Relaxed structures: GaAlN2

Biaxial strain was applied to GaAlN2 in the (0001) plane. Positive strain is tensile. The atoms and the rest of the lattice relaxed, so that the only stress is the imposed one.

GaAlN2 (P3m1), -2% biaxial strain in the (0001) plane, relaxed in PBEsol (VASP):
{"group": "P3m1", "cell": {"a": 3.084, "c": 15.434}, "sites": [["Al", "1a", 0, 0, 0.0011], ["Al", "1a", 0, 0, 0.3347], ["Al", "1b", "1/3", "2/3", 0.4973], ["Ga", "1a", 0, 0, 0.6647], ["Ga", "1b", "1/3", "2/3", 0.1687], ["Ga", "1b", "1/3", "2/3", 0.8352], ["N", "1a", 0, 0, 0.1236], ["N", "1a", 0, 0, 0.4573], ["N", "1a", 0, 0, 0.7907], ["N", "1b", "1/3", "2/3", 0.2952], ["N", "1b", "1/3", "2/3", 0.6198], ["N", "1b", "1/3", "2/3", 0.9617]]}

GaAlN2 (P3m1), -1% biaxial strain in the (0001) plane, relaxed in PBEsol (VASP):
{"group": "P3m1", "cell": {"a": 3.115, "c": 15.357}, "sites": [["Al", "1a", 0, 0, 0.0007], ["Al", "1a", 0, 0, 0.3343], ["Al", "1b", "1/3", "2/3", 0.4969], ["Ga", "1a", 0, 0, 0.6642], ["Ga", "1b", "1/3", "2/3", 0.1682], ["Ga", "1b", "1/3", "2/3", 0.8347], ["N", "1a", 0, 0, 0.1241], ["N", "1a", 0, 0, 0.4577], ["N", "1a", 0, 0, 0.7912], ["N", "1b", "1/3", "2/3", 0.2956], ["N", "1b", "1/3", "2/3", 0.6202], ["N", "1b", "1/3", "2/3", 0.9622]]}

GaAlN2 (P3m1), +1% biaxial strain in the (0001) plane, relaxed in PBEsol (VASP):
{"group": "P3m1", "cell": {"a": 3.178, "c": 15.198}, "sites": [["Al", "1a", 0, 0, 0.3335], ["Al", "1a", 0, 0, 0.9999], ["Al", "1b", "1/3", "2/3", 0.496], ["Ga", "1a", 0, 0, 0.6631], ["Ga", "1b", "1/3", "2/3", 0.1673], ["Ga", "1b", "1/3", "2/3", 0.8337], ["N", "1a", 0, 0, 0.1251], ["N", "1a", 0, 0, 0.4585], ["N", "1a", 0, 0, 0.7921], ["N", "1b", "1/3", "2/3", 0.2966], ["N", "1b", "1/3", "2/3", 0.6211], ["N", "1b", "1/3", "2/3", 0.9631]]}

GaAlN2 (P3m1), +2% biaxial strain in the (0001) plane, relaxed in PBEsol (VASP):
{"group": "P3m1", "cell": {"a": 3.209, "c": 15.117}, "sites": [["Al", "1a", 0, 0, 0.3331], ["Al", "1a", 0, 0, 0.9995], ["Al", "1b", "1/3", "2/3", 0.4955], ["Ga", "1a", 0, 0, 0.6626], ["Ga", "1b", "1/3", "2/3", 0.1669], ["Ga", "1b", "1/3", "2/3", 0.8333], ["N", "1a", 0, 0, 0.1255], ["N", "1a", 0, 0, 0.4589], ["N", "1a", 0, 0, 0.7926], ["N", "1b", "1/3", "2/3", 0.297], ["N", "1b", "1/3", "2/3", 0.6215], ["N", "1b", "1/3", "2/3", 0.9635]]}

GaAlN2 (P3m1), +2% biaxial strain in the (0001) plane, other dimensions held, relaxed in PBEsol (VASP):
{"group": "P3m1", "cell": {"a": 3.209, "c": 15.278}, "sites": [["Al", "1a", 0, 0, 0.3334], ["Al", "1a", 0, 0, 0.9999], ["Al", "1b", "1/3", "2/3", 0.4959], ["Ga", "1a", 0, 0, 0.663], ["Ga", "1b", "1/3", "2/3", 0.1672], ["Ga", "1b", "1/3", "2/3", 0.8336], ["N", "1a", 0, 0, 0.1252], ["N", "1a", 0, 0, 0.4586], ["N", "1a", 0, 0, 0.7923], ["N", "1b", "1/3", "2/3", 0.2966], ["N", "1b", "1/3", "2/3", 0.6212], ["N", "1b", "1/3", "2/3", 0.9631]]}
